Relaxed structures: La3Mn2Sb3O14

In La3Mn2Sb3O14, one Mn atom in 4 (8-fold site) was replaced by Al, Ga or In. All runs used one cell of 44 atoms, in which the atoms and the lattice relaxed.

Al substituting for Mn (8-fold site) in La3Mn2Sb3O14 (R-3m), 1 in 4, spin-polarized, relaxed in r2SCAN:
{"group": "R-3m", "cell": {"a": 7.583, "c": 35.455}, "sites": [["Al", "3a", 0, 0, 0], ["La", "18h", 0.0017, 0.5008, 0.2501], ["Mn", "3b", 0, 0, 0.5], ["Mn", "6c", 0, 0, 0.2499], ["O", "6c", 0, 0, 0.0488], ["O", "6c", 0, 0, 0.4433], ["O", "18h", 0.0357, 0.5179, 0.445], ["O", "18h", 0.0369, 0.5184, 0.9447], ["O", "18h", 0.0633, 0.5317, 0.3246], ["O", "18h", 0.0704, 0.5352, 0.8242], ["Sb", "9d", 0, 0.5, 0.5], ["Sb", "9e", 0, 0.5, 0]]}

Al substituting for Mn (8-fold site) in La3Mn2Sb3O14 (R-3m), 1 in 4, spin-polarized, relaxed in PBEsol:
{"group": "R-3m", "cell": {"a": 7.569, "c": 35.237}, "sites": [["Al", "3a", 0, 0, 0], ["La", "18h", 0.0016, 0.5008, 0.2499], ["Mn", "3b", 0, 0, 0.5], ["Mn", "6c", 0, 0, 0.2499], ["O", "6c", 0, 0, 0.0496], ["O", "6c", 0, 0, 0.4434], ["O", "18h", 0.0384, 0.5192, 0.4443], ["O", "18h", 0.0387, 0.5193, 0.9443], ["O", "18h", 0.0595, 0.5298, 0.3241], ["O", "18h", 0.0678, 0.5339, 0.8234], ["Sb", "9d", 0, 0.5, 0.5], ["Sb", "9e", 0, 0.5, 0]]}

Ga substituting for Mn (8-fold site) in La3Mn2Sb3O14 (R-3m), 1 in 4, spin-polarized, relaxed in r2SCAN:
{"group": "R-3m", "cell": {"a": 7.578, "c": 35.539}, "sites": [["Ga", "3a", 0, 0, 0], ["La", "18h", 0.0011, 0.5005, 0.2499], ["Mn", "3b", 0, 0, 0.5], ["Mn", "6c", 0, 0, 0.25], ["O", "6c", 0, 0, 0.0559], ["O", "6c", 0, 0, 0.4439], ["O", "18h", 0.0397, 0.5198, 0.4457], ["O", "18h", 0.0406, 0.5203, 0.9457], ["O", "18h", 0.0713, 0.5356, 0.824], ["O", "18h", 0.073, 0.5365, 0.3236], ["Sb", "9d", 0, 0.5, 0.5], ["Sb", "9e", 0, 0.5, 0]]}

Ga substituting for Mn (8-fold site) in La3Mn2Sb3O14 (R-3m), 1 in 4, spin-polarized, relaxed in PBEsol:
{"group": "R-3m", "cell": {"a": 7.583, "c": 35.236}, "sites": [["Ga", "3a", 0, 0, 0], ["La", "18h", 0.0026, 0.5013, 0.2497], ["Mn", "3b", 0, 0, 0.5], ["Mn", "6c", 0, 0, 0.25], ["O", "6c", 0, 0, 0.0514], ["O", "6c", 0, 0, 0.4436], ["O", "18h", 0.0381, 0.519, 0.4444], ["O", "18h", 0.0395, 0.5197, 0.9443], ["O", "18h", 0.0637, 0.5318, 0.3237], ["O", "18h", 0.0681, 0.5341, 0.8235], ["Sb", "9d", 0, 0.5, 0.5], ["Sb", "9e", 0, 0.5, 0]]}

In substituting for Mn (8-fold site) in La3Mn2Sb3O14 (R-3m), 1 in 4, spin-polarized, relaxed in r2SCAN:
{"group": "R-3m", "cell": {"a": 7.584, "c": 35.817}, "sites": [["In", "3a", 0, 0, 0], ["La", "18h", 0.002, 0.501, 0.2488], ["Mn", "3b", 0, 0, 0.5], ["Mn", "6c", 0, 0, 0.2501], ["O", "6c", 0, 0, 0.0597], ["O", "6c", 0, 0, 0.4446], ["O", "18h", 0.0386, 0.5193, 0.9457], ["O", "18h", 0.0414, 0.5207, 0.4461], ["O", "18h", 0.0675, 0.5338, 0.3241], ["O", "18h", 0.0711, 0.5356, 0.8239], ["Sb", "9d", 0, 0.5, 0.5], ["Sb", "9e", 0, 0.5, 0]]}

In substituting for Mn (8-fold site) in La3Mn2Sb3O14 (R-3m), 1 in 4, spin-polarized, relaxed in PBEsol:
{"group": "R-3m", "cell": {"a": 7.577, "c": 35.565}, "sites": [["In", "3a", 0, 0, 0], ["La", "18h", 0.0026, 0.5013, 0.2488], ["Mn", "3b", 0, 0, 0.5], ["Mn", "6c", 0, 0, 0.2501], ["O", "6c", 0, 0, 0.0583], ["O", "6c", 0, 0, 0.4446], ["O", "18h", 0.0399, 0.52, 0.9445], ["O", "18h", 0.0422, 0.5211, 0.4453], ["O", "18h", 0.0606, 0.5303, 0.3236], ["O", "18h", 0.0687, 0.5343, 0.8232], ["Sb", "9d", 0, 0.5, 0.5], ["Sb", "9e", 0, 0.5, 0]]}
